Crystal record: TiNi4 (I4/m)

The starting structure is a calculated one from the Alexandria database (agm002191254).

Our DFT code relaxed the cell in r2SCAN, with our DFT code's soft PAW datasets, plane waves to 500 eV, Gaussian smearing of 0.1 eV. That geometry also served for the hybrid HSE06 (our DFT code). A copy was also relaxed with PBEsol (our DFT code) and the machine-learned potential MACE-MPA-0.

Computing times, on virtual CPUs of a shared AMD EPYC server
Method | k-points | One run
r2SCAN (our DFT code) | 12×12×12 | 68 s on 1 CPU
r2SCAN (VASP) | 12×12×12 | not given
PBEsol (our DFT code) | 12×12×12 | 75 s on 1 CPU
r2SCAN+rVV10 (our DFT code) | 12×12×12 | 44 s on 1 CPU
MS1 (VASP) | 12×12×12 | not given
HSE06 (our DFT code) | 11×11×11 | 49 s on 8 CPUs
HSE12s (our DFT code) | 11×11×11 | 50 s on 8 CPUs
MACE-MPA-0 | n/a | under 1 s on 1 CPU
One run is the wall time to compute the 5-atom cell from scratch, at fixed geometry with those k-points, plus any analysis of its bands, orbitals and charges, which differs between methods.

The properties listed below are for a state with no moment on Ni. HSE06 tends to make a metal's bands too wide and its moments too large, so a GGA is often nearer to measurement. The density of states is a broadened average over interpolated bands, and can be 20% or more from the value at the Fermi level itself.

data_TiNi4
_symmetry_space_group_name_H-M 'I4/m'
_symmetry_Int_Tables_number 87
_cell_length_a 5.639
_cell_length_b 5.639
_cell_length_c 3.55
_cell_angle_alpha 90
_cell_angle_beta 90
_cell_angle_gamma 90
loop_
_atom_site_label
_atom_site_fract_x
_atom_site_fract_y
_atom_site_fract_z
Ti1 0 0 0
Ni1 0.1941 0.4057 0

Property | Method and value
Formation energy (eV/atom) | r2SCAN gives −0.261, PBEsol gives −0.316, MACE-MPA-0 gives −0.314
Volume per atom (Å³) | r2SCAN gives 11.29, PBEsol gives 11.17, MACE-MPA-0 gives 11.68
Bulk modulus (GPa) | PBEsol gives 214, MACE-MPA-0 gives 170
Density of states at E_F (states/eV per atom) | r2SCAN gives 1.24, HSE06 gives 0.78, PBEsol gives 1.29
Shear modulus (GPa) | PBEsol gives 77, MACE-MPA-0 gives 70
Debye temperature from elasticity (K) | PBEsol gives 454, MACE-MPA-0 gives 432
Highest phonon at Γ (cm⁻¹) | PBEsol gives 261, MACE-MPA-0 gives 210

It has no band gap in r2SCAN, and the states at the Fermi level are mainly Ni d. It has none in HSE06 or HSE12s either.

At 0 K, PBEsol finds no imaginary vibration at the zone centre.